Computed properties of NaAlSe2S (Cm)

NaAlSe2S was modelled from NaTlS3 (Cm) by replacing 66.7% of the S by Se in an ordered pattern, then replacing Tl by Al.

r2SCAN: meta-GGA DFT (our DFT code), gave the structure
HSE06: hybrid DFT (our DFT code), relaxed for itself
PBEsol: plane-wave DFT (our DFT code), relaxed for itself

Computing times, on virtual CPUs of a shared AMD EPYC server
Method | k-points | One run
r2SCAN (our DFT code) | 5×5×7 | 55 s on 1 CPU
r2SCAN (VASP) | 5×5×7 | not given
PBEsol (our DFT code) | 5×5×7 | 30 s on 1 CPU
rSCAN (GPAW) | 5×5×7 | not given
HSE06 (our DFT code) | 3×3×4 | 40 s on 1 CPU
HSEsol (VASP) | 3×3×4 | not given
One run is the wall time to compute the 5-atom cell from scratch, at fixed geometry with those k-points, plus any analysis of its bands, orbitals and charges, which differs between methods. Semilocal runs correct the energies, forces and stresses of HSE06 (our DFT code) and HSEsol (VASP) for a coarse k-mesh, and a single run's time leaves them out.

An atom moved by 1.4 Å as the cell relaxed, so its bonds may not be those that it was built with. The cell's proportions changed by 119% as it relaxed. To within 0.02 Å, the relaxed crystal has the higher symmetry Imm2. A machine-learned potential finds that this structure, once disturbed, distorts and gains at least 115 meV per atom. In a test of crystals so near a higher symmetry, about one in twenty had stopped over 1 meV per atom short of its minimum. The formation energy's elemental references include the S8 molecule. The HSE06 k-mesh is coarse, which can put its gap about 0.1 eV off.

data_NaAlSe2S
_symmetry_space_group_name_H-M 'Cm'
_symmetry_Int_Tables_number 8
_cell_length_a 8.408
_cell_length_b 8.327
_cell_length_c 3.807
_cell_angle_alpha 90
_cell_angle_beta 116.92
_cell_angle_gamma 90
loop_
_atom_site_label
_atom_site_fract_x
_atom_site_fract_y
_atom_site_fract_z
Na1 0.9628 0 0.3758
S1 0.7215 0 0.6346
Se1 0.3005 0.1689 0.7137
Al1 0.4264 0 0.3396

Property | r2SCAN | HSE06 | PBEsol
Band gap (eV) | 0.45 | 1.12 | 0.12
Formation energy (eV/atom) | −0.784 | −0.719 | −0.664
Volume per atom (Å³) | 23.77 | 24.30 | 23.09
Harmonic-mean electron mass (m_e) | 0.097 | 0.168 | n/a

In r2SCAN the gap is indirect; the valence edge is mainly S p; the conduction edge is mainly Se p. LAK in the program VASP has no result, as its relaxation didn't settle in 14 steps. RPA@r2SCAN in the program VASP has no result, as it didn't converge within the allowed steps.

At 0 K, PBEsol finds it unstable, with imaginary vibration at the zone centre (down to 146i cm⁻¹).